Relaxed structures: Zr3O

In Zr3O, every O atom was replaced by C, N or S. Each began in the structure of Zr3O, and the atoms and the lattice relaxed within its symmetry.

Zr3O (P6322), relaxed in MS1 (VASP):
{"group": "P6_322", "cell": {"a": 5.648, "c": 5.201}, "sites": [["O", "2c", "1/3", "2/3", 0.25], ["Zr", "6g", 0, 0.3396, 0]]}

Zr3O (P6322), relaxed in r2SCAN+rVV10 (our DFT code):
{"group": "P6_322", "cell": {"a": 5.635, "c": 5.182}, "sites": [["O", "2c", "1/3", "2/3", 0.25], ["Zr", "6g", 0, 0.3396, 0]]}

Zr3C (P6322), relaxed in r2SCAN (our DFT code):
{"group": "P6_322", "cell": {"a": 5.752, "c": 5.345}, "sites": [["C", "2c", "1/3", "2/3", 0.25], ["Zr", "6g", 0, 0.3471, 0]]}

Zr3C (P6322), relaxed in PBEsol (our DFT code):
{"group": "P6_322", "cell": {"a": 5.686, "c": 5.286}, "sites": [["C", "2c", "1/3", "2/3", 0.25], ["Zr", "6g", 0, 0.3459, 0]]}

Zr3C (P6322), relaxed in MS1 (VASP):
{"group": "P6_322", "cell": {"a": 5.742, "c": 5.339}, "sites": [["C", "2c", "1/3", "2/3", 0.25], ["Zr", "6g", 0, 0.3467, 0]]}

Zr3C (P6322), relaxed in r2SCAN+rVV10 (our DFT code):
{"group": "P6_322", "cell": {"a": 5.737, "c": 5.332}, "sites": [["C", "2c", "1/3", "2/3", 0.25], ["Zr", "6g", 0, 0.3464, 0]]}

Zr3N (P6322), relaxed in MS1 (VASP):
{"group": "P6_322", "cell": {"a": 5.66, "c": 5.267}, "sites": [["N", "2c", "1/3", "2/3", 0.25], ["Zr", "6g", 0, 0.3491, 0]]}

Zr3N (P6322), relaxed in r2SCAN+rVV10 (our DFT code):
{"group": "P6_322", "cell": {"a": 5.65, "c": 5.258}, "sites": [["N", "2c", "1/3", "2/3", 0.25], ["Zr", "6g", 0, 0.3488, 0]]}

Zr3S (P6322), relaxed in r2SCAN (our DFT code):
{"group": "P6_322", "cell": {"a": 5.924, "c": 5.738}, "sites": [["S", "2c", "1/3", "2/3", 0.25], ["Zr", "6g", 0, 0.3202, 0]]}

Zr3S (P6322), relaxed in MS1 (VASP):
{"group": "P6_322", "cell": {"a": 5.899, "c": 5.762}, "sites": [["S", "2c", "1/3", "2/3", 0.25], ["Zr", "6g", 0, 0.3195, 0]]}

Zr3S (P6322), relaxed in r2SCAN+rVV10 (our DFT code):
{"group": "P6_322", "cell": {"a": 5.909, "c": 5.722}, "sites": [["S", "2c", "1/3", "2/3", 0.25], ["Zr", "6g", 0, 0.3197, 0]]}

Zr3N (P6322), held on the lattice of Zr3O, relaxed in r2SCAN (our DFT code):
{"group": "P6_322", "cell": {"a": 5.651, "c": 5.196}, "sites": [["N", "2c", "1/3", "2/3", 0.25], ["Zr", "6g", 0, 0.3482, 0]]}

Zr3N (P6322), held on the lattice of Zr3O, relaxed in PBEsol (our DFT code):
{"group": "P6_322", "cell": {"a": 5.584, "c": 5.156}, "sites": [["N", "2c", "1/3", "2/3", 0.25], ["Zr", "6g", 0, 0.3472, 0]]}

Zr3N (P6322), held on the lattice of Zr3O, relaxed in MS1 (VASP):
{"group": "P6_322", "cell": {"a": 5.648, "c": 5.201}, "sites": [["N", "2c", "1/3", "2/3", 0.25], ["Zr", "6g", 0, 0.3481, 0]]}

Zr3N (P6322), held on the lattice of Zr3O, relaxed in r2SCAN+rVV10 (our DFT code):
{"group": "P6_322", "cell": {"a": 5.635, "c": 5.183}, "sites": [["N", "2c", "1/3", "2/3", 0.25], ["Zr", "6g", 0, 0.3476, 0]]}
